Relaxed structures: SiC

In SiC, one C atom in 18 was replaced by B, N or Ge. All runs used one cell of 36 atoms, in which the atoms and the lattice relaxed.

N substituting for C in SiC (P63mc), 1 in 18, relaxed in PBEsol (VASP):
{"group": "R3m", "cell": {"a": 9.236, "c": 15.078}, "sites": [["C", "3a", 0, 0, 0.5141], ["C", "3a", 0, 0, 0.8475], ["C", "9b", 0.2208, 0.1104, 0.3465], ["C", "9b", 0.2217, 0.1109, 0.0153], ["C", "9b", 0.222, 0.111, 0.6808], ["C", "18c", 0.0006, 0.3347, 0.8473], ["N", "3a", 0, 0, 0.1802], ["Si", "3a", 0, 0, 0.0541], ["Si", "3a", 0, 0, 0.3893], ["Si", "3a", 0, 0, 0.7221], ["Si", "9b", 0.2207, 0.4413, 0.8887], ["Si", "9b", 0.2215, 0.1107, 0.889], ["Si", "9b", 0.2217, 0.1108, 0.5556], ["Si", "18c", 0.0002, 0.3342, 0.0552]]}

Ge substituting for C in SiC (P63mc), 1 in 18, relaxed in PBEsol (VASP):
{"group": "R3m", "cell": {"a": 9.363, "c": 15.392}, "sites": [["C", "3a", 0, 0, 0.5141], ["C", "3a", 0, 0, 0.8468], ["C", "9b", 0.2195, 0.4389, 0.019], ["C", "9b", 0.22, 0.4399, 0.6758], ["C", "9b", 0.2218, 0.4437, 0.3473], ["C", "18c", 0.0044, 0.334, 0.5139], ["Ge", "3a", 0, 0, 0.1798], ["Si", "3a", 0, 0, 0.0369], ["Si", "3a", 0, 0, 0.3887], ["Si", "3a", 0, 0, 0.7212], ["Si", "9b", 0.2075, 0.4151, 0.8963], ["Si", "9b", 0.2206, 0.4413, 0.5527], ["Si", "9b", 0.222, 0.4439, 0.2221], ["Si", "18c", 0.0025, 0.3335, 0.7233]]}
